Relaxed structures: TaVWSi6

Films of TaVWSi6 were cut with (010), (100) or (110) faces. Each has the bulk's composition, and bare surfaces. Indices refer to the conventional cell of the ordered crystal (Fmm2). The in-plane lattice was held at the bulk's, and all atoms relaxed.

TaVWSi6 (Fmm2), relaxed in PBEsol:
{"group": "Fmm2", "cell": {"a": 4.527, "b": 7.908, "c": 13.543}, "sites": [["Si", "8c", 0, 0.1654, 0.1637], ["Si", "8c", 0, 0.166, 0.8352], ["Si", "8c", 0, 0.1669, 0.501], ["Ta", "4a", 0, 0, 0.3338], ["V", "4a", 0, 0, 0], ["W", "4a", 0, 0, 0.6663]]}

The (010) surface of TaVWSi6 (Fmm2), 11.9 Å film, relaxed in r2SCAN:
27
Lattice="7.1616 -0.0007 0 -1.44 4.3079 0 0 0 23.5481" pbc="T T F"
Si 4.458 1.49 6.64
Si 1.405 2.864 6.64
Si 5.611 4.27 6.741
Ta 2.156 0.721 7.686
V 6.437 2.152 7.916
W 3.566 3.587 7.924
Si 1.388 2.859 9.142
Si 4.321 1.445 9.157
Si 5.714 4.305 9.2
Si 2.127 0.711 10.447
Si 6.418 2.145 10.476
Si 3.618 3.604 10.48
V 0.016 0.005 11.774
W 4.271 1.428 11.774
Ta 1.422 2.87 11.774
Si 2.127 0.711 13.101
Si 6.418 2.145 13.072
Si 3.618 3.604 13.068
Si 5.714 4.305 14.348
Si 4.321 1.445 14.392
Si 1.388 2.859 14.406
V 6.437 2.152 15.632
W 3.566 3.587 15.624
Ta 2.156 0.721 15.862
Si 5.611 4.27 16.807
Si 4.458 1.49 16.908
Si 1.405 2.864 16.908

The (010) surface of TaVWSi6 (Fmm2), 11.9 Å film, relaxed in PBEsol:
27
Lattice="7.1398 0 0 -1.4352 4.2936 0 0 0 23.5481" pbc="T T F"
Si 4.442 1.485 6.625
Si 1.401 2.855 6.62
Si 5.595 4.257 6.722
Ta 2.15 0.719 7.683
V 6.416 2.145 7.912
W 3.557 3.576 7.92
Si 1.385 2.85 9.137
Si 4.304 1.439 9.152
Si 5.701 4.292 9.193
Si 2.121 0.709 10.447
Si 6.398 2.139 10.472
Si 3.607 3.592 10.478
V 0.017 0.006 11.774
W 4.259 1.424 11.774
Ta 1.417 2.86 11.774
Si 2.121 0.709 13.101
Si 6.398 2.139 13.076
Si 3.607 3.592 13.07
Si 4.304 1.439 14.396
Si 1.385 2.85 14.411
Si 5.701 4.292 14.355
V 6.416 2.145 15.636
W 3.557 3.576 15.628
Ta 2.15 0.719 15.865
Si 5.595 4.257 16.826
Si 4.442 1.485 16.923
Si 1.401 2.855 16.928

The (100) surface of TaVWSi6 (Fmm2), 9.1 Å film, relaxed in r2SCAN:
36
Lattice="7.8568 -0.0141 0 -3.8739 6.8354 0 0 0 19.7907" pbc="T T F"
Si 3.36 1.17 6.423
Si 4.616 3.32 6.423
Ta -1.93 5.7 6.399
Si -0.588 3.389 6.482
Si 0.742 5.668 6.482
Si 0.593 1.159 6.555
V 1.979 3.418 6.588
Si 3.265 5.735 6.555
W 5.911 1.122 6.681
Si -2.589 4.593 8.687
Si -1.29 6.819 8.687
Si -1.263 2.252 8.784
Si 1.312 2.291 8.766
Ta 3.931 2.278 8.763
W 0.029 4.556 8.753
Si 2.633 4.553 8.766
V -3.86 6.827 8.775
Si 1.401 6.814 8.784
Si 0.641 1.142 11.024
W 5.895 1.132 11.037
Si -0.591 3.404 11.007
V 2.005 3.403 11.016
Ta -1.934 5.703 11.028
Si 0.728 5.663 11.007
Si 3.303 5.702 11.024
Si 3.276 1.168 11.104
Si 4.576 3.394 11.104
W 0.046 4.547 13.11
V 7.845 -0.007 13.203
Si 1.273 2.325 13.236
Si 2.584 4.57 13.236
Si -1.249 2.257 13.308
Si 1.403 6.8 13.308
Ta 3.935 2.276 13.392
Si -2.505 4.594 13.368
Si -1.25 6.745 13.368

The (100) surface of TaVWSi6 (Fmm2), 9.1 Å film, relaxed in PBEsol:
36
Lattice="7.8413 0 0 -3.854 6.8288 0 0 0 19.7907" pbc="T T F"
Si 3.331 1.187 6.436
Si 4.591 3.344 6.436
Ta -1.915 5.696 6.418
Si -0.565 3.401 6.489
Si 0.748 5.649 6.489
Si 0.623 1.172 6.563
V 1.992 3.415 6.628
Si 3.273 5.71 6.563
W 5.908 1.129 6.661
Si -2.579 4.588 8.696
Si -1.276 6.82 8.696
Si -1.26 2.253 8.772
Si 1.313 2.294 8.783
Ta 3.926 2.286 8.766
W 0.036 4.557 8.77
Si 2.635 4.558 8.783
V -3.845 6.824 8.769
Si 1.406 6.819 8.772
Si 0.641 1.143 11.008
W 5.884 1.143 11.021
Si -0.588 3.404 11.019
V 2.003 3.409 11.021
Ta -1.922 5.701 11.025
Si 0.734 5.668 11.019
Si 3.307 5.708 11.008
Si 3.269 1.174 11.095
Si 4.572 3.405 11.095
W 0.06 4.543 13.13
V -0.001 0.001 13.163
Si 1.279 2.296 13.228
Si 2.617 4.587 13.228
Si -1.246 2.235 13.302
Si 1.428 6.816 13.302
Ta 3.933 2.282 13.373
Si -2.516 4.601 13.355
Si -1.257 6.759 13.355

The (110) surface of TaVWSi6 (Fmm2), 7.9 Å film, relaxed in r2SCAN:
36
Lattice="4.5559 0 0 0 13.584 0 0 0 20.2051" pbc="T T F"
Si 2.78 0.082 6.395
Si 2.869 4.555 6.368
Si 2.785 8.901 6.436
Ta 3.35 11.302 7.152
W 3.379 2.294 7.286
V 3.355 6.742 7.374
Si 0.04 0.01 7.847
Si 0.07 4.55 7.833
Si 0.037 9.014 7.871
Si 1.145 2.234 8.396
Si 1.129 11.326 8.375
Si 1.101 6.843 8.511
Ta 2.31 4.586 9.133
V 2.3 13.557 9.118
W 2.299 9.063 9.187
Si 3.441 11.327 9.738
Si 3.43 2.237 9.761
Si 3.439 6.842 9.857
Si 0.05 0.05 10.348
Si 0.059 9.029 10.444
Si 0.048 4.535 10.467
W 1.189 2.271 11.019
V 1.189 6.765 11.087
Ta 1.179 11.378 11.072
Si 2.388 0.051 11.695
Si 2.36 4.534 11.83
Si 2.344 9.026 11.809
Si 3.452 2.222 12.334
Si 3.449 6.802 12.358
Si 3.419 11.342 12.372
V 0.134 13.534 12.831
W 0.11 9.086 12.919
Ta 0.139 4.51 13.053
Si 0.703 2.109 13.77
Si 0.709 6.874 13.81
Si 0.62 11.347 13.837

The (110) surface of TaVWSi6 (Fmm2), 7.9 Å film, relaxed in PBEsol:
36
Lattice="4.5559 0 0 0 13.543 0 0 0 20.2051" pbc="T T F"
Si 2.808 4.547 6.401
Si 2.672 0.08 6.464
Si 2.706 8.871 6.476
Ta 3.346 11.265 7.154
W 3.364 2.29 7.302
V 3.348 6.722 7.383
Si 0.032 0.011 7.82
Si 0.062 4.538 7.822
Si 0.034 8.983 7.844
Si 1.133 2.229 8.398
Si 1.127 11.29 8.378
Si 1.1 6.82 8.509
Ta 2.305 4.569 9.142
V 2.297 13.517 9.13
W 2.303 9.036 9.191
Si 3.443 11.297 9.737
Si 3.426 2.233 9.775
Si 3.438 6.816 9.865
Si 0.05 0.044 10.341
Si 0.063 9.005 10.43
Si 0.046 4.525 10.468
W 1.186 2.264 11.014
V 1.191 6.746 11.076
Ta 1.184 11.341 11.064
Si 2.389 0.049 11.696
Si 2.362 4.519 11.828
Si 2.356 9.001 11.807
Si 3.455 2.212 12.361
Si 3.457 6.783 12.385
Si 3.427 11.31 12.383
V 0.141 13.493 12.822
W 0.125 9.061 12.904
Ta 0.143 4.493 13.051
Si 0.782 2.1 13.73
Si 0.817 6.852 13.741
Si 0.681 11.318 13.804
